Hexagonal Au3Ag3Sb2 from first principles

Au3Ag3Sb2 was derived from Au3Cu3Sn2 (P-6m2; itself made from Au3Sn by substitution) by replacing Cu by Ag, then replacing Sn by Sb.

The geometry is from PBEsol (GPAW, 550 eV cutoff) under symmetry constraints. Values from the machine-learned potential PET-OMat-S follow a separate relaxation.

Computing times, on virtual CPUs of a shared server
Method | k-points | One run
PBEsol (GPAW) | 7×7×7 | 2.8 min on 2 CPUs
LAK (VASP) | 7×7×7 | not given
PET-OMat-S | n/a | under 1 s on 1 CPU
One run is the wall time to compute the 8-atom cell from scratch, at fixed geometry with those k-points, plus any analysis of its bands, orbitals and charges, which differs between methods.

The density of states is a broadened average over interpolated bands, and can be 20% or more from the value at the Fermi level itself.

The crystal is hexagonal (P-6m2). Its primitive cell in POSCAR format:
Au3Ag3Sb2
1.0
6.0072 0 0
-3.0036 5.2023 0
0 0 4.8156
Ag Sb Au
3 2 3
Direct
0.8291 0.6582 0
0.3418 0.1709 0
0.8291 0.1709 0
0 0 0.5
0.3333 0.6667 0
0.5047 0.0094 0.5
0.9906 0.4953 0.5
0.5047 0.4953 0.5

Property | Method and value
Formation energy (eV/atom) | PBEsol gives 0.012, PET-OMat-S gives 0.009
Volume per atom (Å³) | PBEsol gives 18.81, PET-OMat-S gives 19.86
Bulk modulus (GPa) | PET-OMat-S gives 86
Density of states at E_F (states/eV per atom) | PBEsol gives 0.29

It has no band gap in PBEsol.

At 0 K, PET-OMat-S finds a vibration that is very soft or unstable.